Relaxed structures: LaYO3

Hydrostatic pressure was applied to LaYO3. The atoms and the lattice relaxed at each pressure.

LaYO3 (Pnma), at 3 GPa, relaxed in r2SCAN:
{"group": "Pnma", "cell": {"a": 6.059, "b": 8.448, "c": 5.851}, "sites": [["La", "4c", 0.0504, 0.25, 0.4847], ["O", "4c", 0.0589, 0.75, 0.1294], ["O", "8d", 0.1932, 0.5683, 0.6911], ["Y", "4a", 0, 0, 0]]}

LaYO3 (Pnma), at 3 GPa, relaxed in PBEsol:
{"group": "Pnma", "cell": {"a": 6.013, "b": 8.389, "c": 5.81}, "sites": [["La", "4c", 0.0513, 0.25, 0.4834], ["O", "4c", 0.06, 0.75, 0.1312], ["O", "8d", 0.1945, 0.5699, 0.6927], ["Y", "4a", 0, 0, 0]]}

LaYO3 (Pnma), at 3 GPa, relaxed in r2SCAN+D3(BJ)-ATM:
{"group": "Pnma", "cell": {"a": 6.049, "b": 8.424, "c": 5.84}, "sites": [["La", "4c", 0.0508, 0.25, 0.4848], ["O", "4c", 0.0586, 0.75, 0.1294], ["O", "8d", 0.193, 0.5681, 0.6908], ["Y", "4a", 0, 0, 0]]}

LaYO3 (Pnma), at 6 GPa, relaxed in r2SCAN:
{"group": "Pnma", "cell": {"a": 6.03, "b": 8.377, "c": 5.819}, "sites": [["La", "4c", 0.0516, 0.25, 0.485], ["O", "4c", 0.0582, 0.75, 0.1294], ["O", "8d", 0.1926, 0.5677, 0.6902], ["Y", "4a", 0, 0, 0]]}

LaYO3 (Pnma), at 6 GPa, relaxed in PBEsol:
{"group": "Pnma", "cell": {"a": 5.986, "b": 8.316, "c": 5.78}, "sites": [["La", "4c", 0.0525, 0.25, 0.4838], ["O", "4c", 0.0593, 0.75, 0.1312], ["O", "8d", 0.1938, 0.5692, 0.6917], ["Y", "4a", 0, 0, 0]]}

LaYO3 (Pnma), at 6 GPa, relaxed in r2SCAN+D3(BJ)-ATM:
{"group": "Pnma", "cell": {"a": 6.02, "b": 8.356, "c": 5.809}, "sites": [["La", "4c", 0.052, 0.25, 0.485], ["O", "4c", 0.0579, 0.75, 0.1294], ["O", "8d", 0.1925, 0.5675, 0.69], ["Y", "4a", 0, 0, 0]]}

LaYO3 (Pnma), at 9 GPa, relaxed in r2SCAN:
{"group": "Pnma", "cell": {"a": 6.003, "b": 8.314, "c": 5.79}, "sites": [["La", "4c", 0.0527, 0.25, 0.4851], ["O", "4c", 0.0575, 0.75, 0.1294], ["O", "8d", 0.1922, 0.5672, 0.6896], ["Y", "4a", 0, 0, 0]]}

LaYO3 (Pnma), at 9 GPa, relaxed in PBEsol:
{"group": "Pnma", "cell": {"a": 5.961, "b": 8.251, "c": 5.751}, "sites": [["La", "4c", 0.0537, 0.25, 0.4841], ["O", "4c", 0.0588, 0.75, 0.1313], ["O", "8d", 0.1932, 0.5686, 0.6908], ["Y", "4a", 0, 0, 0]]}

LaYO3 (Pnma), at 9 GPa, relaxed in r2SCAN+D3(BJ)-ATM:
{"group": "Pnma", "cell": {"a": 5.994, "b": 8.294, "c": 5.78}, "sites": [["La", "4c", 0.053, 0.25, 0.4851], ["O", "4c", 0.0573, 0.75, 0.1294], ["O", "8d", 0.1921, 0.567, 0.6893], ["Y", "4a", 0, 0, 0]]}
